Relaxed structures: VNbO4

Biaxial strain was applied to VNbO4 in the (001) plane. Positive strain is tensile. Indices refer to the conventional cell of the ordered crystal (Pc). On the tetragonal axes of the simpler crystal in which V and Nb aren't told apart, (001) is of the type {101}. The atoms and the rest of the lattice relaxed, so that the only stress is the imposed one.

VNbO4 (Pc), -1.6% biaxial strain in the (001) plane, spin-polarized, relaxed in PBEsol (VASP):
{"group": "Pc", "cell": {"a": 5.446, "b": 4.624, "c": 5.6, "beta": 115.12}, "sites": [["Nb", "2a", 0.7593, 0.258, 0.2658], ["O", "2a", 0.0995, 0.4587, 0.3938], ["O", "2a", 0.3944, 0.0462, 0.0918], ["O", "2a", 0.5961, 0.4465, 0.9014], ["O", "2a", 0.8954, 0.0445, 0.5949], ["V", "2a", 0.2552, 0.2382, 0.7523]]}

VNbO4 (Pc), -0.8% biaxial strain in the (001) plane, spin-polarized, relaxed in PBEsol (VASP):
{"group": "Pc", "cell": {"a": 5.49, "b": 4.662, "c": 5.569, "beta": 115.39}, "sites": [["Nb", "2a", 0.7596, 0.2588, 0.2644], ["O", "2a", 0.0988, 0.457, 0.3931], ["O", "2a", 0.3949, 0.0475, 0.0945], ["O", "2a", 0.5957, 0.4457, 0.8984], ["O", "2a", 0.8955, 0.046, 0.5967], ["V", "2a", 0.2555, 0.2378, 0.753]]}

VNbO4 (Pc), +0.8% biaxial strain in the (001) plane, spin-polarized, relaxed in PBEsol (VASP):
{"group": "Pc", "cell": {"a": 5.579, "b": 4.737, "c": 5.518, "beta": 115.99}, "sites": [["Nb", "2a", 0.7604, 0.2603, 0.2632], ["O", "2a", 0.0965, 0.4544, 0.3917], ["O", "2a", 0.396, 0.0498, 0.0984], ["O", "2a", 0.595, 0.4444, 0.8937], ["O", "2a", 0.8958, 0.0478, 0.5996], ["V", "2a", 0.2562, 0.2365, 0.7534]]}

VNbO4 (Pc), +1.6% biaxial strain in the (001) plane, spin-polarized, relaxed in PBEsol (VASP):
{"group": "Pc", "cell": {"a": 5.623, "b": 4.775, "c": 5.494, "beta": 116.27}, "sites": [["Nb", "2a", 0.7616, 0.2616, 0.2633], ["O", "2a", 0.095, 0.4532, 0.3911], ["O", "2a", 0.3962, 0.0507, 0.0997], ["O", "2a", 0.5945, 0.4437, 0.8918], ["O", "2a", 0.8957, 0.048, 0.6005], ["V", "2a", 0.2571, 0.2346, 0.7536]]}

VNbO4 (Pc), +1.6% biaxial strain in the (001) plane, other dimensions held, spin-polarized, relaxed in PBEsol (VASP):
{"group": "Pc", "cell": {"a": 5.624, "b": 4.775, "c": 5.559, "beta": 116.05}, "sites": [["Nb", "2a", 0.7624, 0.2623, 0.2653], ["O", "2a", 0.0941, 0.4533, 0.391], ["O", "2a", 0.3956, 0.0502, 0.0972], ["O", "2a", 0.5955, 0.4444, 0.8955], ["O", "2a", 0.8945, 0.047, 0.5971], ["V", "2a", 0.2579, 0.2327, 0.7539]]}
